Relaxed structures: InGaTe2

Films of InGaTe2 with (11-20) faces were cut to different thicknesses. Each has the bulk's composition, and bare surfaces. Indices refer to the conventional cell of the ordered crystal (R-3m). On the cubic axes of the simpler crystal in which Ga and In aren't told apart, (11-20) is of the type {110}. The in-plane lattice was held at the bulk's, and all atoms relaxed.

InGaTe2 (R-3m), relaxed in vdW-DF-cx (SIESTA):
{"group": "R-3m", "cell": {"a": 4.301, "c": 21.068}, "sites": [["Ga", "3a", 0, 0, 0], ["In", "3b", 0, 0, 0.5], ["Te", "6c", 0, 0, 0.2527]]}

The (11-20) surface of InGaTe2 (R-3m), 4.3 Å film, relaxed in r2SCAN (VASP):
8
Lattice="7.4207 0.0484 0 -2.5141 6.974 0 0 0 15.1316" pbc="T T F"
Te 1.538 1.3 6.126
Te 3.369 5.722 6.126
Ga -1.257 3.487 6.803
In 3.71 0.024 7.486
In 2.453 3.511 7.645
Ga 0 0 8.329
Te 4.626 2.235 9.006
Te 0.28 4.787 9.006

The (11-20) surface of InGaTe2 (R-3m), 4.3 Å film, relaxed in PBEsol (VASP):
8
Lattice="7.3457 0.054 0 -2.4828 6.8872 0 0 0 15.1316" pbc="T T F"
Te 1.448 1.308 6.162
Te 3.415 5.633 6.162
Ga -1.241 3.444 6.746
In 3.673 0.027 7.452
In 2.431 3.471 7.68
Ga 0 0 8.386
Te 4.656 2.19 8.97
Te 0.207 4.751 8.97

The (11-20) surface of InGaTe2 (R-3m), 4.3 Å film, relaxed in vdW-DF-cx (SIESTA):
8
Lattice="7.4481 0.0453 0 -2.5265 7.0084 0 0 0 15.1316" pbc="T T F"
Te 1.525 1.315 6.112
Te 3.396 5.739 6.112
Ga -1.263 3.504 6.737
In 3.724 0.023 7.474
In 2.461 3.527 7.658
Ga 0 0 8.394
Te 4.66 2.235 9.019
Te 0.262 4.819 9.019

The (11-20) surface of InGaTe2 (R-3m), 6.4 Å film, relaxed in r2SCAN (VASP):
12
Lattice="7.4207 0.0484 0 -2.5141 6.974 0 0 0 17.2633" pbc="T T F"
In 3.71 0.024 5.929
Te 0.737 2.058 6.516
Te 4.17 4.964 6.516
Ga -1.257 3.487 7.367
Ga 0 0 8.632
Te 4.688 1.346 8.632
In 2.453 3.511 8.632
Te 0.218 5.677 8.632
Ga -1.257 3.487 9.896
Te 0.737 2.058 10.748
Te 4.17 4.964 10.748
In 3.71 0.024 11.334

The (11-20) surface of InGaTe2 (R-3m), 6.4 Å film, relaxed in PBEsol (VASP):
12
Lattice="7.3457 0.054 0 -2.4828 6.8872 0 0 0 17.2633" pbc="T T F"
In 3.673 0.027 5.96
Te 0.755 1.975 6.537
Te 4.108 4.966 6.537
Ga -1.241 3.444 7.358
Ga 0 0 8.632
Te 4.656 1.332 8.632
In 2.431 3.471 8.632
Te 0.207 5.609 8.632
Ga -1.241 3.444 9.906
Te 0.755 1.975 10.726
Te 4.108 4.966 10.726
In 3.673 0.027 11.304

The (11-20) surface of InGaTe2 (R-3m), 6.4 Å film, relaxed in vdW-DF-cx (SIESTA):
12
Lattice="7.4481 0.0453 0 -2.5265 7.0084 0 0 0 17.2633" pbc="T T F"
In 3.724 0.023 5.889
Te 0.775 2.056 6.485
Te 4.147 4.998 6.485
Ga -1.263 3.504 7.341
Ga 0 0 8.632
Te 4.699 1.353 8.632
In 2.461 3.527 8.632
Te 0.223 5.701 8.632
Ga -1.263 3.504 9.922
Te 0.775 2.056 10.779
Te 4.147 4.998 10.779
In 3.724 0.023 11.374

The (11-20) surface of InGaTe2 (R-3m), 8.5 Å film, relaxed in r2SCAN (VASP):
16
Lattice="7.4207 0.0484 0 -2.5141 6.974 0 0 0 19.3949" pbc="T T F"
In 3.71 0.024 6.129
Te 0.766 2.073 6.192
Te 4.14 4.95 6.192
Ga -1.257 3.487 7.293
Ga 0 0 7.968
In 2.453 3.511 8.187
Te 4.904 1.581 8.609
Te 0.002 5.442 8.609
Te 1.259 1.955 10.786
Te 3.647 5.068 10.786
In 3.71 0.024 11.207
Ga -1.257 3.487 11.427
Ga 0 0 12.102
Te 5.397 1.463 13.203
Te -0.491 5.56 13.203
In 2.453 3.511 13.266

The (11-20) surface of InGaTe2 (R-3m), 8.5 Å film, relaxed in vdW-DF-cx (SIESTA):
16
Lattice="7.4481 0.0453 0 -2.5265 7.0084 0 0 0 19.3949" pbc="T T F"
In 3.724 0.023 6.165
Te 0.783 2.052 6.182
Te 4.139 5.002 6.182
Ga -1.263 3.504 7.301
Ga 0 0 8.107
In 2.461 3.527 8.138
Te 4.892 1.606 8.683
Te 0.03 5.448 8.683
Te 1.293 1.944 10.712
Te 3.628 5.11 10.712
In 3.724 0.023 11.257
Ga -1.263 3.504 11.288
Ga 0 0 12.094
Te 5.402 1.498 13.213
In 2.461 3.527 13.23
Te -0.48 5.556 13.213
